Relaxed structures: WMo2VTe8

One point defect at a time was put into WMo2VTe8: Mo vacancy (site 1 of 2); Te vacancy (site 2 of 8); Te vacancy (site 4 of 8). The perfect cell has 36 atoms. Its lattice was held, and the atoms relaxed.

WMo2VTe8 (P3m1), spin-polarized, relaxed in r2SCAN+rVV10:
{"group": "P3m1", "cell": {"a": 3.556, "c": 28.266}, "sites": [["Mo", "1b", "1/3", "2/3", 0.3755], ["Mo", "1c", "2/3", "1/3", 0.1251], ["Te", "1b", "1/3", "2/3", 0.0618], ["Te", "1b", "1/3", "2/3", 0.1885], ["Te", "1b", "1/3", "2/3", 0.5631], ["Te", "1b", "1/3", "2/3", 0.6867], ["Te", "1c", "2/3", "1/3", 0.3122], ["Te", "1c", "2/3", "1/3", 0.4388], ["Te", "1c", "2/3", "1/3", 0.811], ["Te", "1c", "2/3", "1/3", 0.9379], ["V", "1c", "2/3", "1/3", 0.6249], ["W", "1b", "1/3", "2/3", 0.8745]]}

WMo2VTe8 (P3m1), spin-polarized, relaxed in rVV10:
{"group": "P3m1", "cell": {"a": 3.61, "c": 28.311}, "sites": [["Mo", "1b", "1/3", "2/3", 0.6244], ["Mo", "1c", "2/3", "1/3", 0.875], ["Te", "1b", "1/3", "2/3", 0.3126], ["Te", "1b", "1/3", "2/3", 0.4376], ["Te", "1b", "1/3", "2/3", 0.8107], ["Te", "1b", "1/3", "2/3", 0.9392], ["Te", "1c", "2/3", "1/3", 0.0611], ["Te", "1c", "2/3", "1/3", 0.1901], ["Te", "1c", "2/3", "1/3", 0.5601], ["Te", "1c", "2/3", "1/3", 0.6887], ["V", "1c", "2/3", "1/3", 0.3751], ["W", "1b", "1/3", "2/3", 0.1256]]}

A neutral Mo vacancy (site 1 of 2) in WMo2VTe8 (P3m1), 36-atom cell, spin-polarized, relaxed in r2SCAN+rVV10:
{"group": "P31m", "cell": {"a": 6.158, "c": 28.266}, "sites": [["Mo", "2b", "1/3", "2/3", 0.8747], ["Mo", "3c", 0, 0.666, 0.6245], ["Te", "1a", 0, 0, 0.0624], ["Te", "1a", 0, 0, 0.1888], ["Te", "1a", 0, 0, 0.5613], ["Te", "1a", 0, 0, 0.6877], ["Te", "2b", "1/3", "2/3", 0.0619], ["Te", "2b", "1/3", "2/3", 0.1891], ["Te", "2b", "1/3", "2/3", 0.5611], ["Te", "2b", "1/3", "2/3", 0.6879], ["Te", "3c", 0, 0.6667, 0.437], ["Te", "3c", 0, 0.6667, 0.3134], ["Te", "3c", 0, 0.6713, 0.8117], ["Te", "3c", 0, 0.6713, 0.9377], ["V", "1a", 0, 0, 0.3752], ["V", "2b", "1/3", "2/3", 0.3752], ["W", "3c", 0, 0.6653, 0.1255]]}

A neutral Mo vacancy (site 1 of 2) in WMo2VTe8 (P3m1), 36-atom cell, spin-polarized, relaxed in rVV10:
{"group": "P31m", "cell": {"a": 6.253, "c": 28.311}, "sites": [["Mo", "2b", "1/3", "2/3", 0.8746], ["Mo", "3c", 0, 0.6659, 0.6243], ["Te", "1a", 0, 0, 0.0616], ["Te", "1a", 0, 0, 0.1901], ["Te", "1a", 0, 0, 0.5601], ["Te", "1a", 0, 0, 0.6884], ["Te", "2b", "1/3", "2/3", 0.0611], ["Te", "2b", "1/3", "2/3", 0.1905], ["Te", "2b", "1/3", "2/3", 0.5599], ["Te", "2b", "1/3", "2/3", 0.6887], ["Te", "3c", 0, 0.6667, 0.4377], ["Te", "3c", 0, 0.6667, 0.3127], ["Te", "3c", 0, 0.6696, 0.8105], ["Te", "3c", 0, 0.6697, 0.9388], ["V", "1a", 0, 0, 0.3752], ["V", "2b", "1/3", "2/3", 0.3752], ["W", "3c", 0, 0.6651, 0.1258]]}

A neutral Te vacancy (site 2 of 8) in WMo2VTe8 (P3m1), 36-atom cell, spin-polarized, relaxed in r2SCAN+rVV10:
{"group": "P31m", "cell": {"a": 6.158, "c": 28.266}, "sites": [["Mo", "1a", 0, 0, 0.6198], ["Mo", "2b", "1/3", "2/3", 0.6205], ["Mo", "3c", 0, 0.428, 0.8729], ["Te", "1a", 0, 0, 0.3116], ["Te", "1a", 0, 0, 0.4351], ["Te", "1a", 0, 0, 0.8728], ["Te", "2b", "1/3", "2/3", 0.3117], ["Te", "2b", "1/3", "2/3", 0.435], ["Te", "2b", "1/3", "2/3", 0.8024], ["Te", "2b", "1/3", "2/3", 0.9435], ["Te", "3c", 0, 0.3316, 0.6835], ["Te", "3c", 0, 0.3317, 0.0628], ["Te", "3c", 0, 0.3341, 0.1895], ["Te", "3c", 0, 0.3342, 0.557], ["V", "3c", 0, 0.3333, 0.3733], ["W", "1a", 0, 0, 0.1265], ["W", "2b", "1/3", "2/3", 0.1259]]}

A neutral Te vacancy (site 2 of 8) in WMo2VTe8 (P3m1), 36-atom cell, spin-polarized, relaxed in rVV10:
{"group": "P31m", "cell": {"a": 6.253, "c": 28.311}, "sites": [["Mo", "1a", 0, 0, 0.62], ["Mo", "2b", "1/3", "2/3", 0.6207], ["Mo", "3c", 0, 0.4281, 0.8729], ["Te", "1a", 0, 0, 0.311], ["Te", "1a", 0, 0, 0.4358], ["Te", "1a", 0, 0, 0.8728], ["Te", "2b", "1/3", "2/3", 0.311], ["Te", "2b", "1/3", "2/3", 0.4357], ["Te", "2b", "1/3", "2/3", 0.8014], ["Te", "2b", "1/3", "2/3", 0.9445], ["Te", "3c", 0, 0.3312, 0.6847], ["Te", "3c", 0, 0.3314, 0.0615], ["Te", "3c", 0, 0.3341, 0.1903], ["Te", "3c", 0, 0.3342, 0.5562], ["V", "3c", 0, 0.3333, 0.3734], ["W", "1a", 0, 0, 0.1263], ["W", "2b", "1/3", "2/3", 0.1257]]}

A neutral Te vacancy (site 4 of 8) in WMo2VTe8 (P3m1), 36-atom cell, spin-polarized, relaxed in r2SCAN+rVV10:
{"group": "P31m", "cell": {"a": 6.158, "c": 28.266}, "sites": [["Mo", "1a", 0, 0, 0.8794], ["Mo", "2b", "1/3", "2/3", 0.8788], ["Mo", "3c", 0, 0.572, 0.6263], ["Te", "1a", 0, 0, 0.0639], ["Te", "1a", 0, 0, 0.1909], ["Te", "1a", 0, 0, 0.6264], ["Te", "2b", "1/3", "2/3", 0.064], ["Te", "2b", "1/3", "2/3", 0.1908], ["Te", "2b", "1/3", "2/3", 0.5557], ["Te", "2b", "1/3", "2/3", 0.6968], ["Te", "3c", 0, 0.6658, 0.313], ["Te", "3c", 0, 0.6659, 0.9423], ["Te", "3c", 0, 0.6684, 0.8158], ["Te", "3c", 0, 0.6689, 0.4364], ["V", "1a", 0, 0, 0.3739], ["V", "2b", "1/3", "2/3", 0.375], ["W", "3c", 0, 0.6669, 0.1274]]}

A neutral Te vacancy (site 4 of 8) in WMo2VTe8 (P3m1), 36-atom cell, spin-polarized, relaxed in rVV10:
{"group": "P31m", "cell": {"a": 6.253, "c": 28.311}, "sites": [["Mo", "1a", 0, 0, 0.8791], ["Mo", "2b", "1/3", "2/3", 0.8784], ["Mo", "3c", 0, 0.5717, 0.6261], ["Te", "1a", 0, 0, 0.0632], ["Te", "1a", 0, 0, 0.1921], ["Te", "1a", 0, 0, 0.626], ["Te", "2b", "1/3", "2/3", 0.0632], ["Te", "2b", "1/3", "2/3", 0.192], ["Te", "2b", "1/3", "2/3", 0.5545], ["Te", "2b", "1/3", "2/3", 0.6976], ["Te", "3c", 0, 0.6657, 0.3127], ["Te", "3c", 0, 0.6658, 0.9429], ["Te", "3c", 0, 0.6688, 0.8144], ["Te", "3c", 0, 0.669, 0.4374], ["V", "1a", 0, 0, 0.3743], ["V", "2b", "1/3", "2/3", 0.3753], ["W", "3c", 0, 0.6668, 0.1276]]}
